Orthorhombic Ta3TiNb10Pd2 from first principles

Ta3TiNb10Pd2 was built from Ta2Nb5Pd (I4/mmm) by replacing 25% of the Ta by Ti in an ordered pattern.

Method
r2SCAN: meta-GGA DFT (VASP), gave the structure
PBEsol: plane-wave DFT (GPAW), relaxed for itself
PET-MAD-S 1.6: machine-learned potential, relaxed for itself

Computing times, on virtual CPUs of a shared Intel Xeon server
Method | k-points | One run
r2SCAN (VASP) | 5×5×5 | not given
r2SCAN (GPAW) | 5×5×5 | 37 min on 8 CPUs
PBEsol (GPAW) | 5×5×5 | 4.6 min on 8 CPUs
PET-MAD-S 1.6 | n/a | under 1 s on 1 CPU
One run is the wall time to compute the 16-atom cell from scratch, at fixed geometry with those k-points, plus any analysis of its bands, orbitals and charges, which differs between methods.

The density of states is a broadened average over interpolated bands, and can be 20% or more from the value at the Fermi level itself.

Properties
Method | Formation energy (eV/atom) | Volume per atom (Å³) | Bulk modulus (GPa) | Density of states within 0.4 eV of E_F (states/eV per atom)
r2SCAN | −0.056 | 17.41 | n/a | 1.10
PBEsol | −0.070 | 16.96 | n/a | 1.11
PET-MAD-S 1.6 | −0.049 | 17.55 | 144 | n/a

It has no band gap in r2SCAN.

Stability
At 0 K, PET-MAD-S 1.6 finds no imaginary vibration at the zone centre.

Structure
data_Ta3TiNb10Pd2
_symmetry_space_group_name_H-M 'Pmmm'
_symmetry_Int_Tables_number 47
_cell_length_a 6.51
_cell_length_b 6.53
_cell_length_c 6.554
_cell_angle_alpha 90
_cell_angle_beta 90
_cell_angle_gamma 90
loop_
_atom_site_label
_atom_site_fract_x
_atom_site_fract_y
_atom_site_fract_z
Nb1 0 0 0
Nb2 0.5 0.5 0.5
Nb3 0.2502 0.2499 0.2505
Pd1 0.5 0 0
Pd2 0 0.5 0.5
Ti1 0 0.5 0
Ta1 0.5 0 0.5
Ta2 0 0 0.5
Ta3 0.5 0.5 0